Relaxed structures: LiRh2Si

In LiRh2Si, every Rh atom was replaced by Co, Pd or Ag. Each began in the structure of LiRh2Si, and the atoms and the lattice relaxed within its symmetry.

LiRh2Si (Fm-3m), relaxed in r2SCAN (our DFT code):
{"group": "Fm-3m", "cell": {"a": 5.743}, "sites": [["Li", "4a", 0, 0, 0], ["Rh", "8c", 0.25, 0.25, 0.25], ["Si", "4b", 0, 0, 0.5]]}

LiRh2Si (Fm-3m), relaxed in PBEsol (our DFT code):
{"group": "Fm-3m", "cell": {"a": 5.725}, "sites": [["Li", "4a", 0, 0, 0], ["Rh", "8c", 0.25, 0.25, 0.25], ["Si", "4b", 0, 0, 0.5]]}

LiRh2Si (Fm-3m), relaxed in AM05 (VASP):
{"group": "Fm-3m", "cell": {"a": 5.717}, "sites": [["Li", "4a", 0, 0, 0], ["Rh", "8c", 0.25, 0.25, 0.25], ["Si", "4b", 0, 0, 0.5]]}

LiRh2Si (Fm-3m), relaxed in SCAN (VASP):
{"group": "Fm-3m", "cell": {"a": 5.708}, "sites": [["Li", "4a", 0, 0, 0], ["Rh", "8c", 0.25, 0.25, 0.25], ["Si", "4b", 0, 0, 0.5]]}

LiRh2Si (Fm-3m), relaxed in MS1 (VASP):
{"group": "Fm-3m", "cell": {"a": 5.725}, "sites": [["Li", "4a", 0, 0, 0], ["Rh", "8c", 0.25, 0.25, 0.25], ["Si", "4b", 0, 0, 0.5]]}

LiRh2Si (Fm-3m), relaxed in HSE06 (our DFT code):
{"group": "Fm-3m", "cell": {"a": 5.718}, "sites": [["Li", "4a", 0, 0, 0], ["Rh", "8c", 0.25, 0.25, 0.25], ["Si", "4b", 0, 0, 0.5]]}

LiRh2Si (Fm-3m), relaxed in HISS (our DFT code):
{"group": "Fm-3m", "cell": {"a": 5.697}, "sites": [["Li", "4a", 0, 0, 0], ["Rh", "8c", 0.25, 0.25, 0.25], ["Si", "4b", 0, 0, 0.5]]}

LiRh2Si (Fm-3m), relaxed in rev-vdW-DF2 (CP2K):
{"group": "Fm-3m", "cell": {"a": 5.781}, "sites": [["Li", "4a", 0, 0, 0], ["Rh", "8c", 0.25, 0.25, 0.25], ["Si", "4b", 0, 0, 0.5]]}

LiCo2Si (Fm-3m), relaxed in MS1 (VASP):
{"group": "Fm-3m", "cell": {"a": 5.396}, "sites": [["Co", "8c", 0.25, 0.25, 0.25], ["Li", "4a", 0, 0, 0], ["Si", "4b", 0, 0, 0.5]]}

LiPd2Si (Fm-3m), relaxed in SCAN (VASP):
{"group": "Fm-3m", "cell": {"a": 5.861}, "sites": [["Li", "4a", 0, 0, 0], ["Pd", "8c", 0.25, 0.25, 0.25], ["Si", "4b", 0, 0, 0.5]]}

LiPd2Si (Fm-3m), relaxed in MS1 (VASP):
{"group": "Fm-3m", "cell": {"a": 5.87}, "sites": [["Li", "4a", 0, 0, 0], ["Pd", "8c", 0.25, 0.25, 0.25], ["Si", "4b", 0, 0, 0.5]]}

LiPd2Si (Fm-3m), relaxed in HSE06 (our DFT code):
{"group": "Fm-3m", "cell": {"a": 5.899}, "sites": [["Li", "4a", 0, 0, 0], ["Pd", "8c", 0.25, 0.25, 0.25], ["Si", "4b", 0, 0, 0.5]]}

LiPd2Si (Fm-3m), relaxed in HISS (our DFT code):
{"group": "Fm-3m", "cell": {"a": 5.89}, "sites": [["Li", "4a", 0, 0, 0], ["Pd", "8c", 0.25, 0.25, 0.25], ["Si", "4b", 0, 0, 0.5]]}

LiAg2Si (Fm-3m), relaxed in SCAN (VASP):
{"group": "Fm-3m", "cell": {"a": 6.182}, "sites": [["Ag", "8c", 0.25, 0.25, 0.25], ["Li", "4a", 0, 0, 0], ["Si", "4b", 0, 0, 0.5]]}

LiAg2Si (Fm-3m), relaxed in MS1 (VASP):
{"group": "Fm-3m", "cell": {"a": 6.182}, "sites": [["Ag", "8c", 0.25, 0.25, 0.25], ["Li", "4a", 0, 0, 0], ["Si", "4b", 0, 0, 0.5]]}

LiAg2Si (Fm-3m), relaxed in HISS (our DFT code):
{"group": "Fm-3m", "cell": {"a": 6.253}, "sites": [["Ag", "8c", 0.25, 0.25, 0.25], ["Li", "4a", 0, 0, 0], ["Si", "4b", 0, 0, 0.5]]}

LiAg2Si (Fm-3m), relaxed in rev-vdW-DF2 (CP2K):
{"group": "Fm-3m", "cell": {"a": 6.274}, "sites": [["Ag", "8c", 0.25, 0.25, 0.25], ["Li", "4a", 0, 0, 0], ["Si", "4b", 0, 0, 0.5]]}

LiCo2Si (Fm-3m), held on the lattice of LiRh2Si, spin-polarized, relaxed in r2SCAN (our DFT code):
{"group": "Fm-3m", "cell": {"a": 5.743}, "sites": [["Co", "8c", 0.25, 0.25, 0.25], ["Li", "4a", 0, 0, 0], ["Si", "4b", 0, 0, 0.5]]}

LiCo2Si (Fm-3m), held on the lattice of LiRh2Si, spin-polarized, relaxed in PBEsol (our DFT code):
{"group": "Fm-3m", "cell": {"a": 5.725}, "sites": [["Co", "8c", 0.25, 0.25, 0.25], ["Li", "4a", 0, 0, 0], ["Si", "4b", 0, 0, 0.5]]}

LiCo2Si (Fm-3m), held on the lattice of LiRh2Si, spin-polarized, relaxed in AM05 (VASP):
{"group": "Fm-3m", "cell": {"a": 5.717}, "sites": [["Co", "8c", 0.25, 0.25, 0.25], ["Li", "4a", 0, 0, 0], ["Si", "4b", 0, 0, 0.5]]}

LiCo2Si (Fm-3m), held on the lattice of LiRh2Si, spin-polarized, relaxed in SCAN (VASP):
{"group": "Fm-3m", "cell": {"a": 5.708}, "sites": [["Co", "8c", 0.25, 0.25, 0.25], ["Li", "4a", 0, 0, 0], ["Si", "4b", 0, 0, 0.5]]}

LiCo2Si (Fm-3m), held on the lattice of LiRh2Si, spin-polarized, relaxed in MS1 (VASP):
{"group": "Fm-3m", "cell": {"a": 5.725}, "sites": [["Co", "8c", 0.25, 0.25, 0.25], ["Li", "4a", 0, 0, 0], ["Si", "4b", 0, 0, 0.5]]}

LiCo2Si (Fm-3m), held on the lattice of LiRh2Si, spin-polarized, relaxed in HSE06 (our DFT code) (doubtful):
{"group": "Fm-3m", "cell": {"a": 5.718}, "sites": [["Co", "8c", 0.25, 0.25, 0.25], ["Li", "4a", 0, 0, 0], ["Si", "4b", 0, 0, 0.5]]}

LiCo2Si (Fm-3m), held on the lattice of LiRh2Si, spin-polarized, relaxed in HISS (our DFT code) (doubtful):
{"group": "Fm-3m", "cell": {"a": 5.697}, "sites": [["Co", "8c", 0.25, 0.25, 0.25], ["Li", "4a", 0, 0, 0], ["Si", "4b", 0, 0, 0.5]]}
